Relaxed structures: Fe9Co7

The amount of Mn in Fe9Co7 was varied, by putting it in place of one Fe atom (next to 8 Fe) in cells of 32 and 16 atoms. In each cell the atoms and the lattice relaxed.

Fe9Co7 (Pm-3m), spin-polarized, relaxed in PBEsol (GPAW):
{"group": "Pm-3m", "cell": {"a": 5.626}, "sites": [["Co", "1b", 0.5, 0.5, 0.5], ["Co", "3c", 0, 0.5, 0.5], ["Co", "3d", 0, 0, 0.5], ["Fe", "1a", 0, 0, 0], ["Fe", "8g", 0.2501, 0.2501, 0.2501]]}

Fe9Co7 (Pm-3m), spin-polarized, relaxed in WC (Quantum ESPRESSO):
{"group": "Pm-3m", "cell": {"a": 5.613}, "sites": [["Co", "1b", 0.5, 0.5, 0.5], ["Co", "3c", 0, 0.5, 0.5], ["Co", "3d", 0, 0, 0.5], ["Fe", "1a", 0, 0, 0], ["Fe", "8g", 0.2501, 0.2501, 0.2501]]}

Fe9Co7 (Pm-3m), spin-polarized, relaxed in r2SCAN (VASP):
{"group": "Pm-3m", "cell": {"a": 5.671}, "sites": [["Co", "1b", 0.5, 0.5, 0.5], ["Co", "3c", 0, 0.5, 0.5], ["Co", "3d", 0, 0, 0.5], ["Fe", "1a", 0, 0, 0], ["Fe", "8g", 0.2504, 0.2504, 0.2504]]}

Mn substituting for Fe (next to 8 Fe) in Fe9Co7 (Pm-3m), 5.56% Mn, spin-polarized, relaxed in PBEsol (GPAW):
{"group": "Fm-3m", "cell": {"a": 11.251}, "sites": [["Co", "8c", 0.25, 0.25, 0.25], ["Co", "24d", 0, 0.25, 0.25], ["Co", "24e", 0, 0, 0.2499], ["Fe", "4b", 0, 0, 0.5], ["Fe", "32f", 0.125, 0.125, 0.375], ["Fe", "32f", 0.1252, 0.1252, 0.1252], ["Mn", "4a", 0, 0, 0]]}

Mn substituting for Fe (next to 8 Fe) in Fe9Co7 (Pm-3m), 11.1% Mn, spin-polarized, relaxed in PBEsol (GPAW):
{"group": "Pm-3m", "cell": {"a": 5.625}, "sites": [["Co", "1b", 0.5, 0.5, 0.5], ["Co", "3c", 0, 0.5, 0.5], ["Co", "3d", 0, 0, 0.5], ["Fe", "8g", 0.2501, 0.2501, 0.2501], ["Mn", "1a", 0, 0, 0]]}

Mn substituting for Fe (next to 8 Fe) in Fe9Co7 (Pm-3m), 11.1% Mn, spin-polarized, relaxed in WC (Quantum ESPRESSO):
{"group": "Pm-3m", "cell": {"a": 5.614}, "sites": [["Co", "1b", 0.5, 0.5, 0.5], ["Co", "3c", 0, 0.5, 0.5], ["Co", "3d", 0, 0, 0.5], ["Fe", "8g", 0.2504, 0.2504, 0.2504], ["Mn", "1a", 0, 0, 0]]}

Mn substituting for Fe (next to 8 Fe) in Fe9Co7 (Pm-3m), 11.1% Mn, spin-polarized, relaxed in r2SCAN (VASP):
{"group": "Pm-3m", "cell": {"a": 5.686}, "sites": [["Co", "1b", 0.5, 0.5, 0.5], ["Co", "3c", 0, 0.5, 0.5], ["Co", "3d", 0, 0, 0.5], ["Fe", "8g", 0.2529, 0.2529, 0.2529], ["Mn", "1a", 0, 0, 0]]}
